Relaxed structures: Zn5S2SeTe2

One point defect at a time was put into Zn5S2SeTe2: S vacancy (site 1 of 2); Te vacancy (site 2 of 2); Se interstitial. The perfect cell has 30 atoms. Its lattice was held, and the atoms relaxed.

Zn5S2SeTe2 (Cm), relaxed in PBEsol:
{"group": "Cm", "cell": {"a": 13.373, "b": 4.033, "c": 9.848, "beta": 119.82}, "sites": [["S", "2a", 0.3001, 0.5, 0.4599], ["S", "2a", 0.3977, 0, 0.8431], ["Se", "2a", 0.0014, 0, 0.2423], ["Te", "2a", 0.0977, 0.5, 0.6428], ["Te", "2a", 0.2053, 0, 0.0637], ["Zn", "2a", 0.0872, 0.5, 0.8987], ["Zn", "2a", 0.2083, 0, 0.3307], ["Zn", "2a", 0.313, 0.5, 0.7057], ["Zn", "2a", 0.4091, 0, 0.0873], ["Zn", "2a", 0.4802, 0.5, 0.4758]]}

A neutral S vacancy (site 1 of 2) in Zn5S2SeTe2 (Cm), 30-atom cell, relaxed in HSE06:
29
Lattice="6.7729 -6.1261 -0.0123 6.7729 6.1261 -0.0123 -4.9415 0 8.6654" pbc="T T T"
Zn 5.059 -4.115 0.893
Zn 5.059 0.031 0.893
Zn 5.042 4.084 0.905
S 7.356 -4.104 1.346
S 7.356 0.02 1.346
S 7.338 4.084 1.339
Zn 1.108 0.002 2.503
Zn 7.881 2.04 2.491
Zn 7.55 -2.042 2.829
Te 3.702 -4.011 3.124
Te 3.702 -0.073 3.124
Te 3.508 4.084 3.077
Zn 5.327 -2.042 4.021
Zn -2.394 -0.006 4.468
Zn 4.379 2.048 4.455
S -0.013 -0.091 4.624
S 6.76 2.133 4.612
Zn 0.703 -2.042 5.837
Zn 7.495 0.47 6.004
Zn 0.722 1.572 6.016
Se 3.069 -2.042 6.444
Se 3.022 -6.109 6.554
Se 3.022 2.025 6.554
Zn 3.413 -3.983 7.885
Zn 3.413 -0.101 7.885
Zn 3.466 4.084 7.905
Te -0.655 -2.042 8.121
Te 6.079 -0.022 8.097
Te -0.694 2.064 8.109

A neutral S vacancy (site 1 of 2) in Zn5S2SeTe2 (Cm), 30-atom cell, relaxed in PBEsol:
29
Lattice="6.6867 -6.0494 -0.0136 6.6867 6.0494 -0.0136 -4.8804 0 8.5538" pbc="T T T"
Zn 5.002 -4.055 0.877
Zn 5.002 0.022 0.877
Zn 4.974 4.033 0.895
S 7.268 -4.023 1.348
S 7.268 -0.01 1.348
S 7.249 4.033 1.318
Zn 1.096 0.007 2.465
Zn 7.783 2.01 2.452
Zn 7.416 -2.016 2.85
Te 3.441 4.033 3.038
Te 3.665 -3.942 3.091
Te 3.665 -0.091 3.091
Zn 5.24 -2.016 4.124
Zn -2.36 -0.008 4.409
Zn 4.326 2.025 4.395
S -0.014 -0.087 4.55
S 6.673 2.104 4.536
Zn 0.718 -2.016 5.729
Zn 7.368 0.392 5.867
Zn 0.682 1.624 5.88
Se 3.084 -2.016 6.312
Se 2.974 -6.031 6.467
Se 2.974 1.998 6.467
Zn 3.363 -3.932 7.785
Zn 3.363 -0.101 7.785
Zn 3.425 4.033 7.794
Te -0.627 -2.016 7.99
Te 5.996 -0.018 7.988
Te -0.691 2.035 8.002

A neutral S vacancy (site 1 of 2) in Zn5S2SeTe2 (Cm), 30-atom cell, relaxed in r2SCAN:
29
Lattice="6.7339 -6.0949 -0.0154 6.7339 6.0949 -0.0154 -4.9171 0 8.6123" pbc="T T T"
Zn 5.032 -4.097 0.883
Zn 5.032 0.034 0.883
Zn 5.01 4.063 0.895
S 7.315 -4.079 1.34
S 7.315 0.016 1.34
S 7.293 4.063 1.329
Zn 1.102 0.001 2.485
Zn 7.836 2.03 2.47
Zn 7.502 -2.032 2.825
Te 3.686 -3.988 3.109
Te 3.686 -0.075 3.109
Te 3.483 4.063 3.057
Zn 5.318 -2.032 3.988
Zn -2.38 -0.008 4.444
Zn 4.354 2.04 4.429
S -0.016 -0.093 4.589
S 6.717 2.125 4.574
Zn 0.693 -2.032 5.797
Zn 7.445 0.461 5.948
Zn 0.711 1.571 5.963
Se 3.046 -2.032 6.401
Se 2.997 -6.08 6.512
Se 2.997 2.017 6.512
Zn 3.384 -3.964 7.835
Zn 3.384 -0.1 7.835
Zn 3.44 4.063 7.856
Te 6.038 -0.023 8.036
Te -0.654 -2.032 8.07
Te -0.696 2.054 8.051

A neutral Te vacancy (site 2 of 2) in Zn5S2SeTe2 (Cm), 30-atom cell, relaxed in HSE06:
29
Lattice="6.7729 -6.1261 -0.0123 6.7729 6.1261 -0.0123 -4.9415 0 8.6654" pbc="T T T"
Zn 5.052 -4.855 0.7
Zn 5.052 4.855 0.7
Zn 5.036 0 0.825
S 7.342 -4.125 1.363
S 7.365 0 1.357
S 7.342 4.125 1.363
Zn 7.87 -2.109 2.529
Zn 7.87 2.109 2.529
Zn 1.086 0 2.584
Te 3.712 -4.116 3.031
Te 3.712 4.116 3.031
Te 3.69 0 3.08
Zn 4.454 -2.058 4.463
Zn 4.454 2.058 4.463
Zn -2.364 0 4.562
S 6.824 -2.024 4.698
S 0.021 0 4.741
S 6.824 2.024 4.698
Zn 7.671 0 5.522
Zn 0.607 -2.034 5.89
Zn 0.607 2.034 5.89
Se 3.046 -2.058 6.55
Se 3.046 2.058 6.55
Se -3.728 0 6.663
Zn 3.072 0 7.818
Zn 3.575 -4.06 7.996
Zn 3.575 4.06 7.996
Te -0.57 -2.277 8.225
Te -0.57 2.277 8.225

A neutral Te vacancy (site 2 of 2) in Zn5S2SeTe2 (Cm), 30-atom cell, relaxed in PBEsol:
29
Lattice="6.6867 -6.0494 -0.0136 6.6867 6.0494 -0.0136 -4.8804 0 8.5538" pbc="T T T"
Zn 4.984 -4.801 0.659
Zn 4.984 4.801 0.659
Zn 4.984 0 0.811
S 7.227 -4.072 1.348
S 7.279 0 1.349
S 7.227 4.072 1.348
Zn 7.767 -2.078 2.499
Zn 1.061 0 2.548
Zn 7.767 2.078 2.499
Te 3.672 -4.065 2.967
Te 3.638 0 3.038
Te 3.672 4.065 2.967
Zn 4.405 -2.037 4.404
Zn 4.405 2.037 4.404
Zn -2.346 0 4.504
S 6.74 -2.002 4.642
S 6.74 2.002 4.642
S 0.011 0 4.676
Zn 7.561 0 5.485
Zn 0.597 -2.003 5.808
Zn 0.597 2.003 5.808
Se 3.008 -2.042 6.46
Se 3.008 2.042 6.46
Se -3.669 0 6.591
Zn 3.04 0 7.717
Zn 3.528 -4.008 7.905
Zn 3.528 4.008 7.905
Te -0.558 -2.26 8.126
Te -0.558 2.26 8.126

A neutral Te vacancy (site 2 of 2) in Zn5S2SeTe2 (Cm), 30-atom cell, relaxed in r2SCAN:
29
Lattice="6.7339 -6.0949 -0.0154 6.7339 6.0949 -0.0154 -4.9171 0 8.6123" pbc="T T T"
Zn 5.019 -4.844 0.683
Zn 5.019 4.844 0.683
Zn 5.013 0 0.814
S 7.327 0 1.348
S 7.29 -4.105 1.352
S 7.29 4.105 1.352
Zn 7.823 -2.098 2.51
Zn 7.823 2.098 2.51
Zn 1.076 0 2.566
Te 3.692 -4.096 3.006
Te 3.692 4.096 3.006
Te 3.669 0 3.058
Zn 4.43 -2.049 4.433
Zn 4.43 2.049 4.433
Zn -2.359 0 4.54
S 6.785 -2.014 4.667
S 0.015 0 4.708
S 6.785 2.014 4.667
Zn 7.62 0 5.49
Zn 0.602 -2.02 5.847
Zn 0.602 2.02 5.847
Se 3.028 -2.047 6.507
Se 3.028 2.047 6.507
Se -3.711 0 6.63
Zn 3.055 0 7.769
Zn 3.55 -4.039 7.949
Zn 3.55 4.039 7.949
Te -0.569 -2.269 8.17
Te -0.569 2.269 8.17

A neutral Se interstitial in Zn5S2SeTe2 (Cm), 30-atom cell, relaxed in HSE06:
31
Lattice="6.7729 -6.1261 -0.0123 6.7729 6.1261 -0.0123 -4.9415 0 8.6654" pbc="T T T"
Zn 4.992 -4.111 0.807
Zn 4.584 0.162 0.883
Zn 5.031 4.129 0.86
S 8.341 -0.554 1.124
S 7.286 -4.196 1.265
S 7.322 4.222 1.324
Se 6.645 0.412 2.094
Zn 8.036 -2.407 2.542
Zn 0.932 0.035 2.592
Zn 7.749 2.455 2.768
Te 3.577 -4.14 2.998
Te 3.474 0.038 3.242
Te 3.816 3.959 3.169
Zn 4.474 -2.117 4.337
Zn -2.406 -0.004 4.508
S 6.836 -2.092 4.57
S -0.072 0.061 4.713
Zn 4.491 2.004 4.69
S 6.809 2.155 4.914
Zn 7.487 -0.042 5.674
Zn 0.583 2.069 5.805
Zn 0.583 -1.89 5.893
Se 2.977 -2.114 6.351
Se 3.016 6.092 6.522
Se 2.934 2.042 6.617
Zn 3.61 -0.108 7.547
Zn 3.371 -4.066 7.804
Zn 3.49 4.086 7.906
Te 6.221 -0.007 7.951
Te -0.792 2.172 8.046
Te -0.671 -1.977 8.188

A neutral Se interstitial in Zn5S2SeTe2 (Cm), 30-atom cell, relaxed in PBEsol:
31
Lattice="6.6867 -6.0494 -0.0136 6.6867 6.0494 -0.0136 -4.8804 0 8.5538" pbc="T T T"
Zn 4.924 -4.062 0.793
Zn 4.526 0.174 0.858
Zn 4.966 4.083 0.854
S 8.313 -0.502 1.135
S 7.188 -4.137 1.241
S 7.228 4.172 1.307
Se 6.535 0.373 2.112
Zn 7.95 -2.369 2.484
Zn 0.918 0.042 2.549
Zn 7.614 2.426 2.737
Te 3.507 -4.095 2.948
Te 3.779 3.891 3.142
Te 3.434 0.042 3.206
Zn 4.426 -2.102 4.266
Zn -2.379 -0.001 4.445
S 6.754 -2.068 4.489
S -0.076 0.067 4.64
Zn 4.446 1.963 4.665
S 6.732 2.122 4.875
Zn 7.395 -0.059 5.579
Zn 0.572 2.047 5.711
Zn 0.571 -1.85 5.806
Se 2.936 -2.091 6.254
Se 2.978 6.011 6.44
Se 2.883 2.013 6.543
Zn 3.544 -0.118 7.458
Zn 3.314 -4.015 7.701
Te 6.137 -0.009 7.835
Zn 3.443 4.032 7.81
Te -0.789 2.16 7.927
Te -0.662 -1.949 8.077

A neutral Se interstitial in Zn5S2SeTe2 (Cm), 30-atom cell, relaxed in r2SCAN:
31
Lattice="6.7339 -6.0949 -0.0154 6.7339 6.0949 -0.0154 -4.9171 0 8.6123" pbc="T T T"
Zn 4.967 -4.09 0.796
Zn 4.548 0.168 0.883
Zn 5.003 4.111 0.853
S 8.288 -0.569 1.096
S 7.244 -4.179 1.255
S 7.28 4.204 1.313
Se 6.601 0.42 2.073
Zn 7.995 -2.4 2.521
Zn 0.918 0.034 2.576
Zn 7.702 2.448 2.749
Te 3.554 -4.124 2.971
Te 3.445 0.036 3.229
Te 3.799 3.935 3.154
Zn 4.449 -2.112 4.304
S 6.796 -2.082 4.533
Zn -2.394 -0.003 4.482
S -0.077 0.065 4.684
Zn 4.465 1.988 4.673
S 6.772 2.147 4.885
Zn 7.445 -0.043 5.622
Zn 0.575 2.061 5.767
Zn 0.576 -1.873 5.851
Se 2.956 -2.107 6.303
Se 2.997 6.06 6.48
Se 2.909 2.033 6.585
Zn 3.59 -0.111 7.489
Zn 3.341 -4.045 7.754
Te 6.188 -0.006 7.889
Zn 3.471 4.068 7.861
Te -0.796 2.165 7.995
Te -0.662 -1.96 8.14
